Relaxed structures: Ge

Films of Ge with (001) faces were cut to different thicknesses. Each has the bulk's composition, and bare surfaces. The in-plane lattice was held at the bulk's, and all atoms relaxed.

The (001) surface of Ge (Pm-3m), 8.1 Å film, relaxed in PBE (Quantum ESPRESSO):
3
Lattice="2.7097 0 0 0 2.7097 0 0 0 18.4174" pbc="T T F"
Ge 0 0 6.562
Ge 0 0 9.209
Ge 0 0 11.856

The (001) surface of Ge (Pm-3m), 10.8 Å film, relaxed in PBE (Quantum ESPRESSO):
4
Lattice="2.7097 0 0 0 2.7097 0 0 0 21.1261" pbc="T T F"
Ge 0 0 6.616
Ge 0 0 9.227
Ge 0 0 11.899
Ge 0 0 14.51

The (001) surface of Ge (Pm-3m), 13.5 Å film, relaxed in PBE (Quantum ESPRESSO):
5
Lattice="2.7097 0 0 0 2.7097 0 0 0 23.8348" pbc="T T F"
Ge 0 0 6.547
Ge 0 0 9.206
Ge 0 0 11.917
Ge 0 0 14.629
Ge 0 0 17.288

The (001) surface of Ge (Pm-3m), 16.3 Å film, relaxed in PBE (Quantum ESPRESSO) (doubtful: the k-mesh, or the interpolation on it, may be too coarse):
6
Lattice="2.7097 0 0 0 2.7097 0 0 0 26.5435" pbc="T T F"
Ge 0 0 6.603
Ge 0 0 9.226
Ge 0 0 11.944
Ge 0 0 14.6
Ge 0 0 17.317
Ge 0 0 19.941
